In3AlGa3SbAs6 (Cm)

In3AlGa3SbAs6 was derived from In3Ga4PAs6 (Cm; itself made from GaAs by substitution) by replacing P by Sb, then replacing 25% of the Ga by Al in an ordered pattern.

We optimised the atoms and lattice with plane-wave r2SCAN in our DFT code, keeping the symmetry. We then ran G0W0@r2SCAN (VASP) on the result. For comparison we relaxed it with PBEsol (our DFT code).

Computing times, on virtual CPUs of a shared AMD EPYC server
Method | k-points | One run
r2SCAN (our DFT code) | 6×6×3 | 2.2 min on 2 CPUs
PBEsol (our DFT code) | 6×6×3 | 2.6 min on 1 CPU
r2SCAN (our DFT code, second run) | 6×6×3 | 73 s on 2 CPUs
HSE06 (our DFT code) | 4×4×2 | 2.4 min on 2 CPUs
G0W0@r2SCAN (VASP) | 3×3×2 | not given
evGW@r2SCAN (VASP) | 3×3×1 | not given
One run is the wall time to compute the 14-atom cell from scratch, at fixed geometry with those k-points, plus any analysis of its bands, orbitals and charges, which differs between methods. Semilocal runs correct the energies, forces and stresses of HSE06 (our DFT code) for a coarse k-mesh, and a single run's time leaves them out.

The G0W0@r2SCAN gap is rough, as its basis and k-mesh aren't fully converged. Spin-orbit coupling is left out of the properties listed below, though the crystal holds Sb.

Property | r2SCAN | G0W0@r2SCAN | PBEsol
Band gap (eV) | 0.18 | 0.71 | 0.00
Formation energy (eV/atom) | −0.390 | n/a | −0.228
Volume per atom (Å³) | 25.90 | n/a | 25.71
Bulk modulus (GPa) | n/a | n/a | 59

The r2SCAN gap is so narrow that the bands may be crossed or inverted. evGW@r2SCAN tends to overestimate gaps. The self-consistent evGW@r2SCAN in the program VASP gives a band gap of 0.75 eV.

At 0 K, r2SCAN finds no imaginary vibration at the zone centre.

data_In3AlGa3SbAs6
_symmetry_space_group_name_H-M 'Cm'
_symmetry_Int_Tables_number 8
_cell_length_a 18.302
_cell_length_b 4.182
_cell_length_c 10.213
_cell_angle_alpha 90
_cell_angle_beta 111.91
_cell_angle_gamma 90
loop_
_atom_site_label
_atom_site_fract_x
_atom_site_fract_y
_atom_site_fract_z
Sb1 0.8495 0 0.3075
Al1 0.004 0 0.9927
Ga1 0.7006 0 0.1396
Ga2 0.1442 0 0.432
Ga3 0.5733 0 0.7129
As1 0.7049 0 0.9022
As2 0.4368 0 0.0169
As3 0.1369 0 0.1822
As4 0.5808 0 0.4743
As5 0.2792 0 0.6087
As6 0.0092 0 0.7537
In1 0.4388 0 0.2755
In2 0.8591 0 0.5846
In3 0.2826 0 0.8674